Tetragonal NbAl4 from first principles

NbAl4 was derived from MoAl4 (I4/m) by replacing Mo by Nb.

How was it computed?
We optimised the atoms and lattice with plane-wave r2SCAN in our DFT code, keeping the symmetry. For comparison we relaxed it with the hybrid HSE06 (our DFT code), PBEsol (our DFT code) and the machine-learned potential PET-MAD-S 1.6.

Computing times, on virtual CPUs of a shared AMD EPYC server
Method | k-points | One run
r2SCAN (our DFT code) | 11×11×11 | 44 s on 1 CPU
r2SCAN (VASP) | 11×11×11 | not given
PBEsol (our DFT code) | 11×11×11 | 36 s on 1 CPU
r2SCAN+D3(BJ)-ATM+SOC (our DFT code) | 11×11×11 | 95 s on 1 CPU
mBEEF (VASP) | 11×11×11 | not given
HSE06 (our DFT code) | 9×9×9 | 49 s on 4 CPUs
PET-MAD-S 1.6 | n/a | under 1 s on 1 CPU
One run is the wall time to compute the 5-atom cell from scratch, at fixed geometry with those k-points, plus any analysis of its bands, orbitals and charges, which differs between methods.

HSE06 tends to make a metal's bands too wide and its moments too large, so a GGA is often nearer to measurement. The density of states is a broadened average over interpolated bands, and can be 20% or more from the value at the Fermi level itself.

Where are the atoms?
The crystal is tetragonal, I4/m (No. 87), with a = 6.549 Å, c = 3.739 Å. Its sites are Al 8h (0.203, 0.391, 0); Nb 2a (0, 0, 0).

What does the calculation predict?
Formation energy (eV/atom): r2SCAN gives −0.262, HSE06 gives −0.283, PBEsol gives −0.232, PET-MAD-S 1.6 gives −0.292
Volume per atom (Å³): r2SCAN gives 16.04, HSE06 gives 16.13, PBEsol gives 16.00, PET-MAD-S 1.6 gives 16.03
Density of states at E_F (states/eV per atom): r2SCAN gives 0.50, HSE06 gives 0.40, PBEsol gives 0.55
Highest phonon at Γ (cm⁻¹): HSE06 gives 337, PBEsol gives 328, PET-MAD-S 1.6 gives 327

It has no band gap in r2SCAN, and the states at the Fermi level are mainly Al p and Nb d. It has none in HSE06 either.

What is known of its stability?
At 0 K, r2SCAN finds it unstable against strain.